Tetragonal LaYMg6 from first principles

LaYMg6 was modelled from CeCd3 (Fm-3m) by replacing Ce by Y, then making a 1 + 1 superlattice of Y and La (001) planes, then replacing Cd by Mg.

How was it computed?
Structure relaxed by r2SCAN in our DFT code. Relaxed separately: PBEsol (our DFT code), the machine-learned potential SevenNet-0 and r2SCAN+D3(BJ) (our DFT code).

Computing times, on virtual CPUs of a shared AMD EPYC server
Method | k-points | One run
r2SCAN (our DFT code) | 8×8×6 | 68 s on 1 CPU
PBEsol (our DFT code) | 8×8×6 | 44 s on 1 CPU
r2SCAN+D3(BJ) (our DFT code) | 8×8×6 | 39 s on 1 CPU
HSE06 (our DFT code) | 7×7×5 | 61 s on 6 CPUs
HSE12 (our DFT code) | 7×7×5 | 62 s on 6 CPUs
SevenNet-0 | n/a | under 1 s on 1 CPU
One run is the wall time to compute the 8-atom cell from scratch, at fixed geometry with those k-points, plus any analysis of its bands, orbitals and charges, which differs between methods.

The density of states is a broadened average over interpolated bands, and can be 20% or more from the value at the Fermi level itself.

Where are the atoms?
The crystal is tetragonal (P4/mmm). Its primitive cell in POSCAR format:
LaYMg6
1.0
0 -5.2321 0
-5.2321 0 0
0 0 -7.4337
Mg La Y
6 1 1
Direct
0.5 0.5 0
0 0 0.5
0.5 0 0.7423
0 0.5 0.2577
0 0.5 0.7423
0.5 0 0.2577
0 0 0
0.5 0.5 0.5

What does the calculation predict?
Property | r2SCAN | PBEsol | SevenNet-0 | r2SCAN+D3(BJ)
Formation energy (eV/atom) | −0.123 | −0.105 | −0.087 | −0.124
Volume per atom (Å³) | 25.44 | 24.78 | 25.53 | 24.82
Bulk modulus (GPa) | 40 | 40 | 38 | n/a
Density of states within 0.4 eV of E_F (states/eV per atom) | 0.44 | 0.49 | n/a | 0.44
Shear modulus (GPa) | 29 | 27 | 14 | n/a
Debye temperature from elasticity (K) | 342 | 332 | 243 | n/a

It has no band gap in r2SCAN, and the states at the Fermi level are mainly La d, Y d and Mg p. It has none in HSE06 or HSE12 either. GAM in the program VASP disagrees on the density of states within 0.4 eV of E_F, giving 0.67 states/eV per atom.

What is known of its stability?
At 0 K, PBEsol finds no imaginary vibration at the zone centre.